Relaxed structures: MoSiO4

Films of MoSiO4 with (100) faces were cut to different thicknesses. Each has the bulk's composition, and bare surfaces. Indices refer to the conventional cell of the ordered crystal (Cmmm). The in-plane lattice was held at the bulk's, and all atoms relaxed.

The (100) surface of MoSiO4 (Cmmm), 6.3 Å film, relaxed in PBEsol (VASP):
12
Lattice="6.5483 0 0 0 2.6859 0 0 0 18.5357" pbc="T T F"
O 0 0 6.282
Si 0 1.343 7.258
O 1.906 1.343 7.461
O 4.643 1.343 7.461
Mo 3.274 0 8.019
O 0 0 8.638
O 3.274 0 9.898
Mo 0 0 10.517
O 1.368 1.343 11.075
O 5.18 1.343 11.075
Si 3.274 1.343 11.278
O 3.274 0 12.253

The (100) surface of MoSiO4 (Cmmm), 9.5 Å film, relaxed in PBEsol (VASP):
18
Lattice="6.5483 0 0 0 2.6859 0 0 0 21.7055" pbc="T T F"
O 0 0 6.425
O 1.912 1.343 7.346
O 4.636 1.343 7.346
Si 0 1.343 7.418
Mo 3.274 0 7.824
O 0 0 8.803
O 3.274 0 9.701
Mo 0 0 10.853
O 1.531 1.343 10.853
Si 3.274 1.343 10.853
O 5.017 1.343 10.853
O 3.274 0 12.004
O 0 0 12.902
Mo 3.274 0 13.882
Si 0 1.343 14.288
O 1.912 1.343 14.36
O 4.636 1.343 14.36
O 0 0 15.28

The (100) surface of MoSiO4 (Cmmm), 12.7 Å film, relaxed in PBEsol (VASP):
24
Lattice="6.5483 0 0 0 2.6859 0 0 0 24.8753" pbc="T T F"
O 0 0 6.302
Si 0 1.343 7.287
O 1.911 1.343 7.395
O 4.637 1.343 7.395
Mo 3.274 0 7.918
O 0 0 8.668
O 3.274 0 9.793
Mo 0 0 10.609
O 1.49 1.343 10.864
O 5.059 1.343 10.864
Si 3.274 1.343 11.047
O 3.274 0 12.139
O 0 0 12.737
Si 0 1.343 13.828
O 1.785 1.343 14.011
O 4.764 1.343 14.011
Mo 3.274 0 14.266
O 0 0 15.082
O 3.274 0 16.207
Mo 0 0 16.958
O 1.363 1.343 17.481
O 5.185 1.343 17.481
Si 3.274 1.343 17.588
O 3.274 0 18.573
